Relaxed structures: Pt3Te4

In Pt3Te4, every Pt atom was replaced by Ti or Sn. Each began in the structure of Pt3Te4, and the atoms and the lattice relaxed within its symmetry.

Pt3Te4 (R-3m), relaxed in r2SCAN+rVV10 (our DFT code):
{"group": "R-3m", "cell": {"a": 3.997, "c": 35.96}, "sites": [["Pt", "3b", 0, 0, 0.5], ["Pt", "6c", 0, 0, 0.3536], ["Te", "6c", 0, 0, 0.0541], ["Te", "6c", 0, 0, 0.2051]]}

Pt3Te4 (R-3m), relaxed in LDA (SIESTA):
{"group": "R-3m", "cell": {"a": 3.989, "c": 35.037}, "sites": [["Pt", "3b", 0, 0, 0.5], ["Pt", "6c", 0, 0, 0.3526], ["Te", "6c", 0, 0, 0.0552], ["Te", "6c", 0, 0, 0.2063]]}

Ti3Te4 (R-3m), relaxed in rVV10 (our DFT code):
{"group": "R-3m", "cell": {"a": 3.758, "c": 45.543}, "sites": [["Te", "6c", 0, 0, 0.0587], ["Te", "6c", 0, 0, 0.2051], ["Ti", "3b", 0, 0, 0.5], ["Ti", "6c", 0, 0, 0.3559]]}

Ti3Te4 (R-3m), relaxed in LDA (SIESTA):
{"group": "R-3m", "cell": {"a": 3.611, "c": 44.551}, "sites": [["Te", "6c", 0, 0, 0.0601], ["Te", "6c", 0, 0, 0.2062], ["Ti", "3b", 0, 0, 0.5], ["Ti", "6c", 0, 0, 0.3558]]}

Sn3Te4 (R-3m), relaxed in rVV10 (our DFT code):
{"group": "R-3m", "cell": {"a": 4.31, "c": 44.584}, "sites": [["Sn", "3b", 0, 0, 0.5], ["Sn", "6c", 0, 0, 0.3599], ["Te", "6c", 0, 0, 0.0634], ["Te", "6c", 0, 0, 0.2064]]}

Sn3Te4 (R-3m), relaxed in LDA (SIESTA):
{"group": "R-3m", "cell": {"a": 4.212, "c": 42.243}, "sites": [["Sn", "3b", 0, 0, 0.5], ["Sn", "6c", 0, 0, 0.3585], ["Te", "6c", 0, 0, 0.064], ["Te", "6c", 0, 0, 0.208]]}

Sn3Te4 (R-3m), held on the lattice of Pt3Te4, relaxed in r2SCAN+rVV10 (our DFT code):
{"group": "R-3m", "cell": {"a": 3.997, "c": 35.962}, "sites": [["Sn", "3b", 0, 0, 0.5], ["Sn", "6c", 0, 0, 0.3564], ["Te", "6c", 0, 0, 0.0669], ["Te", "6c", 0, 0, 0.2114]]}

Sn3Te4 (R-3m), held on the lattice of Pt3Te4, relaxed in rVV10 (our DFT code):
{"group": "R-3m", "cell": {"a": 4.077, "c": 36.79}, "sites": [["Sn", "3b", 0, 0, 0.5], ["Sn", "6c", 0, 0, 0.3567], ["Te", "6c", 0, 0, 0.0671], ["Te", "6c", 0, 0, 0.2114]]}

Sn3Te4 (R-3m), held on the lattice of Pt3Te4, relaxed in LDA (SIESTA):
{"group": "R-3m", "cell": {"a": 3.989, "c": 35.039}, "sites": [["Sn", "3b", 0, 0, 0.5], ["Sn", "6c", 0, 0, 0.3559], ["Te", "6c", 0, 0, 0.0674], ["Te", "6c", 0, 0, 0.212]]}
